Pd9Al2Ge (P-3m1)

This crystal was modelled from Ni9Al2Ge (P-3m1; itself made from Ni3Al by substitution) by replacing Ni by Pd.

How was it computed?
Structure relaxed by PBEsol in the program VASP. Relaxed separately: the machine-learned potential SevenNet-l3i5.

Computing times, on virtual CPUs of a shared server
Method | k-points | One run
PBEsol (VASP) | 8×8×6 | 2.3 min on 2 CPUs
SevenNet-l3i5 | n/a | 1.4 s on 1 CPU
One run is the wall time to compute the 12-atom cell from scratch, at fixed geometry with those k-points, plus any analysis of its bands, orbitals and charges, which differs between methods.

A machine-learned potential finds that this structure, once disturbed, distorts and gains at least 34 meV per atom. The density of states is a broadened average over interpolated bands, and can be 20% or more from the value at the Fermi level itself. The orbitals' densities at the program's own Fermi level add up to more than the PBEsol density of states. Two such values in three are over 10% too low, and some by half.

Where are the atoms?
data_Pd9Al2Ge
_symmetry_space_group_name_H-M 'P-3m1'
_symmetry_Int_Tables_number 164
_cell_length_a 5.454
_cell_length_b 5.454
_cell_length_c 6.674
_cell_angle_alpha 90
_cell_angle_beta 90
_cell_angle_gamma 120
loop_
_atom_site_label
_atom_site_fract_x
_atom_site_fract_y
_atom_site_fract_z
Al1 0.6667 0.3333 0.3395
Pd1 0 0.5 0
Pd2 0.167 0.334 0.3337
Ge1 0 0 0

What does the calculation predict?
Formation energy (eV/atom): PBEsol gives −0.554, SevenNet-l3i5 gives −0.542
Volume per atom (Å³): PBEsol gives 14.33, SevenNet-l3i5 gives 15.09
Density of states within 0.4 eV of E_F (states/eV per atom): PBEsol gives 0.61

It has no band gap in PBEsol, and the states at the Fermi level are mainly Pd d.

What is known of its stability?
At 0 K, SevenNet-l3i5 finds it unstable, with imaginary vibration at the zone centre (down to 38i cm⁻¹).